Relaxed structures: TiNI

Sheets with different numbers of (001) layers were taken from layered TiNI, stacked as in the bulk. Each sheet stands free in vacuum, and its atoms and in-plane lattice relaxed.

TiNI (Pmmn), relaxed in PBE+D3(BJ) (GPAW):
{"group": "Pmmn", "origin": 2, "cell": {"a": 3.506, "b": 3.945, "c": 8.861}, "sites": [["I", "2a", 0.25, 0.25, 0.6746], ["N", "2a", 0.25, 0.25, 0.0378], ["Ti", "2b", 0.25, 0.75, 0.0775]]}

A sheet of TiNI (Pmmn), 1 layer, relaxed in PBE+D3(BJ) (GPAW):
6
Lattice="3.5061 0 0 0 3.9435 0 0 0 18.7674" pbc="T T F"
I 1.753 1.972 6.489
Ti 0 1.972 8.693
N 0 0 9.054
N 1.753 1.972 9.714
Ti 1.753 0 10.074
I 0 0 12.278

A sheet of TiNI (Pmmn), 2 layers, relaxed in PBE+D3(BJ) (GPAW):
12
Lattice="3.5059 0 0 0 3.9436 0 0 0 27.6289" pbc="T T F"
I 1.753 1.972 6.474
Ti 0 1.972 8.678
N 0 0 9.035
N 1.753 1.972 9.699
Ti 1.753 0 10.056
I 0 0 12.254
I 1.753 1.972 15.374
Ti 0 1.972 17.573
N 0 0 17.93
N 1.753 1.972 18.594
Ti 1.753 0 18.951
I 0 0 21.155
